Trigonal Ba3P2S8 from first principles

Ba3P2S8 was modelled from Ba3P2O8 (R-3m) by replacing O by S.

The DFT code relaxed the cell in r2SCAN, with the DFT code's soft PAW datasets, plane waves to 500 eV, Gaussian smearing of 0.02 eV. That geometry also served for the hybrid HSE06. A copy was also relaxed with PBEsol.

Computing times, on virtual CPUs of a shared AMD EPYC server
Method | k-points | One run
r2SCAN | 5×5×5 | 43 s on 1 CPU
PBEsol | 5×5×5 | 28 s on 1 CPU
r2SCAN+D3(BJ)-ATM | 5×5×5 | 35 s on 1 CPU
HSE06 | 3×3×3 | 35 s on 2 CPUs
One run is the wall time to compute the 13-atom cell from scratch, at fixed geometry with those k-points, plus any analysis of its bands, orbitals and charges, which differs between methods.

A machine-learned potential finds that this structure, once disturbed, distorts and gains at least 49 meV per atom. The formation energy's elemental references include orthorhombic P and the S8 molecule.

Property | r2SCAN | HSE06 | PBEsol
Band gap (eV) | 2.09 | 2.73 | 1.46
Formation energy (eV/atom) | −1.475 | n/a | −1.295
Volume per atom (Å³) | 25.60 | n/a | 24.37
Bulk modulus (GPa) | n/a | n/a | 42
Harmonic-mean electron mass (m_e) | 0.416 | n/a | 0.358

In r2SCAN the gap is nearly direct; the valence edge is mainly S p; the conduction edge is mainly S p and P s.

At 0 K, r2SCAN finds it unstable, with imaginary vibration at the zone centre (down to 35i cm⁻¹).

The crystal is trigonal (R-3m). Its primitive cell in fractional coordinates:
a, b, c = 6.626, 6.626, 9.551 Å; α, β, γ = 110.3°, 90°, 60°
S 0.3321 0.3359 0.0038
S 0.6679 0.6641 0.9962
S 0.229 0.0377 0.3044
S 0.771 0.9623 0.6956
S 0.7333 0.0377 0.3044
S 0.2667 0.9623 0.6956
S 0.7333 0.5334 0.3044
S 0.2667 0.4666 0.6956
P 0.409 0.182 0.773
P 0.591 0.818 0.227
Ba 0 0 0
Ba 0.2136 0.5729 0.3593
Ba 0.7864 0.4271 0.6407